Relaxed structures: MgH2MoO5

One point defect at a time was put into MgH2MoO5: Mg vacancy; Mo vacancy. The perfect cell has 36 atoms. Its lattice was held, and the atoms relaxed.

MgH2MoO5 (P-1), relaxed in PBE (VASP):
{"group": "P-1", "cell": {"a": 5.743, "b": 5.866, "c": 6.998, "alpha": 100.2, "beta": 94.72, "gamma": 106.53}, "sites": [["H", "2i", 0.0753, 0.6011, 0.1918], ["H", "2i", 0.1245, 0.6482, 0.8048], ["Mg", "2i", 0.3592, 0.2927, 0.8057], ["Mo", "2i", 0.2548, 0.1209, 0.2546], ["O", "2i", 0.0731, 0.9703, 0.7914], ["O", "2i", 0.094, 0.4718, 0.7849], ["O", "2i", 0.3497, 0.2349, 0.5055], ["O", "2i", 0.3574, 0.8643, 0.1817], ["O", "2i", 0.3827, 0.3566, 0.1233]]}

A neutral Mg vacancy in MgH2MoO5 (P-1), 36-atom cell, relaxed in PBE (VASP):
35
Lattice="4.0871 5.6132 0.0345 2.2573 -4.14 -6.8279 -5.1406 1.5018 -6.8307" pbc="T T T"
O -1.11 -0.733 -12.894
O 0.757 3.082 -12.301
Mo -1.657 -2.36 -11.943
H -0.004 -0.01 -11.402
O -0.271 0.832 -10.3
O -1.527 -2.175 -10.21
Mo -0.324 1.196 -8.595
O -1.451 2.537 -8.311
O 0.642 4.505 -8.276
O 2.293 -1.117 -8.151
Mg 2.447 3.432 -8.154
H -0.248 4.092 -8.223
O 1.32 1.673 -8.067
H 1.441 -1.58 -7.969
O 4.304 2.552 -7.999
H 0.54 5.427 -7.96
H 2.201 -0.181 -7.875
O -0.834 -0.29 -7.701
O 2.272 3.372 -6.017
O -2.972 0.405 -5.676
Mg -1.071 -0.407 -5.554
O 2.571 0.535 -5.553
O -0.197 1.552 -5.574
H 0.897 -2.38 -5.487
H -0.882 2.282 -5.51
O 0.741 -1.416 -5.366
H 1.613 -0.961 -5.374
O -2.085 3.419 -5.343
Mo 1.648 1.932 -5.179
O -1.114 -0.242 -3.554
O 1.784 2.223 -3.479
Mo 3.165 5.432 -1.776
O 0.773 0.271 -1.413
Mg 1.87 2.036 -1.433
O 2.8 3.816 -1.162

A neutral Mo vacancy in MgH2MoO5 (P-1), 36-atom cell, relaxed in PBE (VASP):
35
Lattice="4.0871 5.6132 0.0345 2.2573 -4.14 -6.8279 -5.1406 1.5018 -6.8307" pbc="T T T"
O -1.397 -0.816 -12.965
Mg -0.464 1.012 -12.562
O 0.612 2.741 -12.272
Mo -1.794 -2.33 -12.016
O -1.592 -1.98 -10.319
O 0.061 1.33 -8.937
H -0.339 4.091 -8.78
O 1.899 -0.878 -8.357
H 0.36 5.446 -8.367
H 1.792 0.166 -8.297
O 0.43 4.47 -8.319
H 0.974 -1.172 -8.211
O 1.301 1.57 -8.21
Mg 2.215 3.439 -8.203
O -1.022 0.933 -8.05
O 4.033 2.458 -8.045
O -0.848 -0.452 -7.59
O 2.193 3.254 -5.881
H 0.797 -2.405 -5.592
O -2.964 0.496 -5.638
Mg -1.039 -0.401 -5.549
H 1.59 -1.048 -5.427
O 2.876 0.381 -5.374
H -0.152 4.548 -5.434
H -0.824 3.131 -5.312
O -1.011 4.097 -5.276
O 0.745 -1.508 -5.207
O 0.105 1.346 -5.176
Mo 1.815 1.763 -4.949
O 2.638 5.097 -3.491
O 2.072 2.08 -3.233
Mo 2.869 5.343 -1.785
O 0.474 0.244 -1.532
Mg 1.262 2.149 -1.391
O 2.511 3.766 -0.933
